Relaxed structures: TiRhCo2

In TiRhCo2, a fraction x of the Co atoms was replaced by Ni. Every composition used one cell of 8 atoms with 4 of these sites, and the atoms and the lattice relaxed.

TiRhCo2 (P4/mmm), relaxed in SOGGA11 (VASP):
{"group": "P4/mmm", "cell": {"a": 3.701, "c": 3.741}, "sites": [["Co", "2e", 0, 0.5, 0.5], ["Rh", "1c", 0.5, 0.5, 0], ["Ti", "1a", 0, 0, 0]]}

TiRhCo2 (P4/mmm), relaxed in HSE06 (our DFT code):
{"group": "P4/mmm", "cell": {"a": 3.617, "c": 3.658}, "sites": [["Co", "2e", 0, 0.5, 0.5], ["Rh", "1c", 0.5, 0.5, 0], ["Ti", "1a", 0, 0, 0]]}

TiRhCo2 (P4/mmm), relaxed in HISS (our DFT code):
{"group": "P4/mmm", "cell": {"a": 3.598, "c": 3.66}, "sites": [["Co", "2e", 0, 0.5, 0.5], ["Rh", "1c", 0.5, 0.5, 0], ["Ti", "1a", 0, 0, 0]]}

Ti2Rh2Co3Ni (Fmmm), relaxed in PBEsol (our DFT code):
{"group": "Fmmm", "cell": {"a": 7.209, "b": 7.283, "c": 7.303}, "sites": [["Co", "4a", 0, 0, 0], ["Co", "8e", 0.25, 0.25, 0], ["Ni", "4b", 0, 0, 0.5], ["Rh", "8d", 0.25, 0, 0.25], ["Ti", "8c", 0, 0.25, 0.25]]}

Ti2Rh2Co3Ni (Fmmm), relaxed in r2SCAN+rVV10 (our DFT code):
{"group": "Fmmm", "cell": {"a": 7.197, "b": 7.294, "c": 7.339}, "sites": [["Co", "4a", 0, 0, 0], ["Co", "8e", 0.25, 0.25, 0], ["Ni", "4b", 0, 0, 0.5], ["Rh", "8d", 0.25, 0, 0.25], ["Ti", "8c", 0, 0.25, 0.25]]}

Ti2Rh2Co3Ni (Fmmm), relaxed in HISS (our DFT code):
{"group": "Fmmm", "cell": {"a": 7.164, "b": 7.229, "c": 7.36}, "sites": [["Co", "4a", 0, 0, 0], ["Co", "8e", 0.25, 0.25, 0], ["Ni", "4b", 0, 0, 0.5], ["Rh", "8d", 0.25, 0, 0.25], ["Ti", "8c", 0, 0.25, 0.25]]}

TiRhCoNi (Pmmm), spin-polarized, relaxed in r2SCAN (our DFT code):
{"group": "Pmmm", "cell": {"a": 3.635, "b": 3.701, "c": 3.72}, "sites": [["Co", "1g", 0, 0.5, 0.5], ["Ni", "1f", 0.5, 0.5, 0], ["Rh", "1d", 0.5, 0, 0.5], ["Ti", "1a", 0, 0, 0]]}

TiRhCoNi (Pmmm), spin-polarized, relaxed in PBEsol (our DFT code):
{"group": "Pmmm", "cell": {"a": 3.617, "b": 3.653, "c": 3.666}, "sites": [["Co", "1d", 0.5, 0, 0.5], ["Ni", "1g", 0, 0.5, 0.5], ["Rh", "1f", 0.5, 0.5, 0], ["Ti", "1a", 0, 0, 0]]}

TiRhCoNi (Pmmm), spin-polarized, relaxed in SOGGA11 (VASP):
{"group": "Pmmm", "cell": {"a": 3.707, "b": 3.724, "c": 3.798}, "sites": [["Co", "1d", 0.5, 0, 0.5], ["Ni", "1g", 0, 0.5, 0.5], ["Rh", "1f", 0.5, 0.5, 0], ["Ti", "1a", 0, 0, 0]]}

TiRhCoNi (Pmmm), spin-polarized, relaxed in r2SCAN+rVV10 (our DFT code):
{"group": "Pmmm", "cell": {"a": 3.626, "b": 3.687, "c": 3.705}, "sites": [["Co", "1g", 0, 0.5, 0.5], ["Ni", "1f", 0.5, 0.5, 0], ["Rh", "1d", 0.5, 0, 0.5], ["Ti", "1a", 0, 0, 0]]}

Ti2Rh2CoNi3 (Fmmm), spin-polarized, relaxed in PBEsol (our DFT code):
{"group": "Fmmm", "cell": {"a": 7.225, "b": 7.269, "c": 7.383}, "sites": [["Co", "4a", 0, 0, 0], ["Ni", "4b", 0, 0, 0.5], ["Ni", "8e", 0.25, 0.25, 0], ["Rh", "8c", 0, 0.25, 0.25], ["Ti", "8d", 0.25, 0, 0.25]]}

Ti2Rh2CoNi3 (Fmmm), spin-polarized, relaxed in r2SCAN+rVV10 (our DFT code):
{"group": "Fmmm", "cell": {"a": 7.234, "b": 7.298, "c": 7.444}, "sites": [["Co", "4a", 0, 0, 0], ["Ni", "4b", 0, 0, 0.5], ["Ni", "8e", 0.25, 0.25, 0], ["Rh", "8d", 0.25, 0, 0.25], ["Ti", "8c", 0, 0.25, 0.25]]}

TiRhNi2 (P4/mmm), spin-polarized, relaxed in r2SCAN (our DFT code):
{"group": "P4/mmm", "cell": {"a": 3.615, "c": 3.775}, "sites": [["Ni", "2e", 0, 0.5, 0.5], ["Rh", "1c", 0.5, 0.5, 0], ["Ti", "1a", 0, 0, 0]]}

TiRhNi2 (P4/mmm), spin-polarized, relaxed in PBEsol (our DFT code):
{"group": "P4/mmm", "cell": {"a": 3.616, "c": 3.712}, "sites": [["Ni", "2e", 0, 0.5, 0.5], ["Rh", "1c", 0.5, 0.5, 0], ["Ti", "1a", 0, 0, 0]]}

TiRhNi2 (P4/mmm), spin-polarized, relaxed in SOGGA11 (VASP):
{"group": "P4/mmm", "cell": {"a": 3.702, "c": 3.847}, "sites": [["Ni", "2e", 0, 0.5, 0.5], ["Rh", "1c", 0.5, 0.5, 0], ["Ti", "1a", 0, 0, 0]]}

TiRhNi2 (P4/mmm), spin-polarized, relaxed in r2SCAN+rVV10 (our DFT code):
{"group": "P4/mmm", "cell": {"a": 3.605, "c": 3.761}, "sites": [["Ni", "2e", 0, 0.5, 0.5], ["Rh", "1c", 0.5, 0.5, 0], ["Ti", "1a", 0, 0, 0]]}
